Relaxed structures: MgNi4O8

In MgNi4O8, one O atom in 16 (3-fold site) was replaced by N, S or Cl. All runs used one cell of 26 atoms, in which the atoms and the lattice relaxed.

MgNi4O8 (R-3m), spin-polarized, not the ground state, relaxed in optPBE-vdW (VASP):
{"group": "R-3m", "cell": {"a": 5.74, "c": 14.616}, "sites": [["Mg", "3a", 0, 0, 0], ["Ni", "3b", 0, 0, 0.5], ["Ni", "9d", 0, 0.5, 0.5], ["O", "6c", 0, 0, 0.2326], ["O", "18h", 0.0217, 0.5109, 0.7641]]}

N substituting for O (3-fold site) in MgNi4O8 (R-3m), 1 in 16, spin-polarized, not the ground state, relaxed in r2SCAN (VASP):
{"group": "R3m", "cell": {"a": 5.66, "c": 29.065}, "sites": [["Mg", "3a", 0, 0, 0.0004], ["Mg", "3a", 0, 0, 0.5], ["N", "3a", 0, 0, 0.1139], ["Ni", "3a", 0, 0, 0.2504], ["Ni", "3a", 0, 0, 0.7502], ["Ni", "9b", 0.1668, 0.3335, 0.5833], ["Ni", "9b", 0.1672, 0.3345, 0.0837], ["O", "3a", 0, 0, 0.3825], ["O", "3a", 0, 0, 0.6159], ["O", "3a", 0, 0, 0.8841], ["O", "9b", 0.0223, 0.5111, 0.1179], ["O", "9b", 0.0238, 0.5119, 0.6178], ["O", "9b", 0.1777, 0.3554, 0.716], ["O", "9b", 0.1781, 0.3562, 0.2156]]}

N substituting for O (3-fold site) in MgNi4O8 (R-3m), 1 in 16, spin-polarized, not the ground state, relaxed in PBEsol (VASP) (doubtful):
{"group": "R3m", "cell": {"a": 5.627, "c": 29.186}, "sites": [["Mg", "3a", 0, 0, 0.5004], ["Mg", "3a", 0, 0, 0.9996], ["N", "3a", 0, 0, 0.8837], ["Ni", "3a", 0, 0, 0.2498], ["Ni", "3a", 0, 0, 0.7499], ["Ni", "9b", 0.0001, 0.5001, 0.7501], ["Ni", "9b", 0.1674, 0.3348, 0.5831], ["O", "3a", 0, 0, 0.1157], ["O", "3a", 0, 0, 0.3844], ["O", "3a", 0, 0, 0.6179], ["O", "9b", 0.0174, 0.5087, 0.6166], ["O", "9b", 0.02, 0.51, 0.1175], ["O", "9b", 0.1746, 0.3491, 0.2162], ["O", "9b", 0.1768, 0.3536, 0.7159]]}

N substituting for O (3-fold site) in MgNi4O8 (R-3m), 1 in 16, spin-polarized, not the ground state, relaxed in optPBE-vdW (VASP) (doubtful):
{"group": "R3m", "cell": {"a": 5.716, "c": 29.253}, "sites": [["Mg", "3a", 0, 0, 0.5004], ["Mg", "3a", 0, 0, 0.9996], ["N", "3a", 0, 0, 0.8829], ["Ni", "3a", 0, 0, 0.2498], ["Ni", "3a", 0, 0, 0.7499], ["Ni", "9b", 0.0001, 0.5001, 0.7501], ["Ni", "9b", 0.1674, 0.3348, 0.5832], ["O", "3a", 0, 0, 0.1164], ["O", "3a", 0, 0, 0.3837], ["O", "3a", 0, 0, 0.6186], ["O", "9b", 0.0181, 0.5091, 0.6172], ["O", "9b", 0.0206, 0.5103, 0.1181], ["O", "9b", 0.175, 0.3499, 0.2157], ["O", "9b", 0.1771, 0.3543, 0.7153]]}

S substituting for O (3-fold site) in MgNi4O8 (R-3m), 1 in 16, spin-polarized, not the ground state, relaxed in r2SCAN (VASP):
{"group": "R3m", "cell": {"a": 5.718, "c": 28.955}, "sites": [["Mg", "3a", 0, 0, 0.0004], ["Mg", "3a", 0, 0, 0.4996], ["Ni", "3a", 0, 0, 0.251], ["Ni", "3a", 0, 0, 0.7483], ["Ni", "9b", 0.1668, 0.3336, 0.5833], ["Ni", "9b", 0.1709, 0.3417, 0.0821], ["O", "3a", 0, 0, 0.379], ["O", "3a", 0, 0, 0.6156], ["O", "3a", 0, 0, 0.8842], ["O", "9b", 0.025, 0.5125, 0.6175], ["O", "9b", 0.0277, 0.5138, 0.1165], ["O", "9b", 0.1788, 0.3575, 0.2157], ["O", "9b", 0.1796, 0.3593, 0.7156], ["S", "3a", 0, 0, 0.1295]]}

S substituting for O (3-fold site) in MgNi4O8 (R-3m), 1 in 16, spin-polarized, not the ground state, relaxed in PBEsol (VASP):
{"group": "R3m", "cell": {"a": 5.709, "c": 28.942}, "sites": [["Mg", "3a", 0, 0, 0.5001], ["Mg", "3a", 0, 0, 0.9999], ["Ni", "3a", 0, 0, 0.2513], ["Ni", "3a", 0, 0, 0.7491], ["Ni", "9b", 0.0003, 0.5001, 0.7503], ["Ni", "9b", 0.0076, 0.5038, 0.2509], ["O", "3a", 0, 0, 0.1158], ["O", "3a", 0, 0, 0.3849], ["O", "3a", 0, 0, 0.6208], ["O", "9b", 0.0211, 0.5105, 0.1176], ["O", "9b", 0.0234, 0.5117, 0.6171], ["O", "9b", 0.1778, 0.3555, 0.7163], ["O", "9b", 0.1789, 0.3578, 0.217], ["S", "3a", 0, 0, 0.8702]]}

S substituting for O (3-fold site) in MgNi4O8 (R-3m), 1 in 16, spin-polarized, not the ground state, relaxed in optPBE-vdW (VASP):
{"group": "R3m", "cell": {"a": 5.805, "c": 29.079}, "sites": [["Mg", "3a", 0, 0, 0.5002], ["Mg", "3a", 0, 0, 0.9998], ["Ni", "3a", 0, 0, 0.2517], ["Ni", "3a", 0, 0, 0.7486], ["Ni", "9b", 0.0003, 0.5001, 0.7501], ["Ni", "9b", 0.0081, 0.504, 0.2512], ["O", "3a", 0, 0, 0.1163], ["O", "3a", 0, 0, 0.384], ["O", "3a", 0, 0, 0.6215], ["O", "9b", 0.0227, 0.5114, 0.1178], ["O", "9b", 0.0245, 0.5122, 0.6178], ["O", "9b", 0.1784, 0.3568, 0.7156], ["O", "9b", 0.1798, 0.3596, 0.2167], ["S", "3a", 0, 0, 0.8701]]}

Cl substituting for O (3-fold site) in MgNi4O8 (R-3m), 1 in 16, spin-polarized, not the ground state, relaxed in r2SCAN (VASP):
26
Lattice="2.8421 4.9477 0.0055 2.8638 -4.9602 0 -0.0021 -3.308 -9.7068" pbc="T T T"
O 2.764 -1.706 -8.353
O 2.858 -6.748 -8.298
O 1.309 -4.065 -8.298
O 4.368 -4.087 -8.293
Ni 2.842 -4.969 -7.332
Ni 1.434 -2.474 -7.317
Ni 4.235 -2.485 -7.345
Ni 2.825 -0.044 -7.345
O 4.146 -0.909 -6.366
O 2.836 -3.183 -6.333
O 1.521 -0.906 -6.333
Cl 2.873 1.663 -5.753
Mg 2.857 -1.653 -4.877
O 2.865 -4.955 -3.368
O 1.538 -2.414 -3.415
O 4.177 -2.417 -3.417
O 2.855 -0.128 -3.417
Ni 2.859 -3.305 -2.425
Ni 1.427 -0.825 -2.425
Ni 4.28 -0.831 -2.422
Ni 2.848 1.649 -2.395
O 2.853 -1.655 -1.485
O 1.319 0.766 -1.436
O 4.381 0.756 -1.428
O 2.841 3.422 -1.428
Mg 2.863 -4.956 -0.004

Cl substituting for O (3-fold site) in MgNi4O8 (R-3m), 1 in 16, spin-polarized, not the ground state, relaxed in PBEsol (VASP):
26
Lattice="2.8357 4.9324 0.0056 2.8537 -4.9427 0 -0.0034 -3.2972 -9.7213" pbc="T T T"
O 2.765 -1.695 -8.356
O 2.842 -6.707 -8.297
O 1.316 -4.064 -8.297
O 4.344 -4.078 -8.291
Ni 4.231 -2.475 -7.351
Ni 2.822 -0.034 -7.351
Ni 2.836 -4.949 -7.337
Ni 1.416 -2.473 -7.324
O 2.831 -3.19 -6.356
O 1.503 -0.89 -6.356
O 4.153 -0.893 -6.379
Cl 2.859 1.655 -5.735
Mg 2.847 -1.647 -4.886
O 2.853 -4.939 -3.368
O 1.52 -2.413 -3.419
O 4.175 -2.416 -3.419
O 2.845 -0.113 -3.419
Ni 2.849 -3.294 -2.433
Ni 1.421 -0.822 -2.433
Ni 4.266 -0.828 -2.43
Ni 2.84 1.644 -2.403
O 2.843 -1.649 -1.5
O 1.328 0.771 -1.447
O 4.354 0.762 -1.443
O 2.833 3.397 -1.443
Mg 2.85 -4.941 -0.011

Cl substituting for O (3-fold site) in MgNi4O8 (R-3m), 1 in 16, spin-polarized, not the ground state, relaxed in optPBE-vdW (VASP):
26
Lattice="2.8854 5.0186 0.0061 2.9036 -5.0291 0 -0.0045 -3.3553 -9.7623" pbc="T T T"
O 2.892 -6.831 -8.353
O 1.333 -4.131 -8.353
O 2.817 -1.722 -8.415
O 4.425 -4.146 -8.345
Ni 2.884 -5.036 -7.376
Ni 1.448 -2.513 -7.366
Ni 4.301 -2.516 -7.39
Ni 2.871 -0.039 -7.39
O 2.879 -3.234 -6.374
O 1.538 -0.912 -6.374
O 4.216 -0.914 -6.399
Cl 2.907 1.683 -5.758
Mg 2.895 -1.677 -4.905
O 2.902 -5.026 -3.396
O 1.552 -2.452 -3.437
O 4.24 -2.454 -3.439
O 2.894 -0.124 -3.439
Ni 2.898 -3.352 -2.436
Ni 1.446 -0.837 -2.436
Ni 4.339 -0.843 -2.433
Ni 2.889 1.672 -2.397
O 2.893 -1.678 -1.48
O 1.345 0.781 -1.435
O 4.435 0.772 -1.428
O 2.882 3.462 -1.428
Mg 5.785 -0.008 -0.004
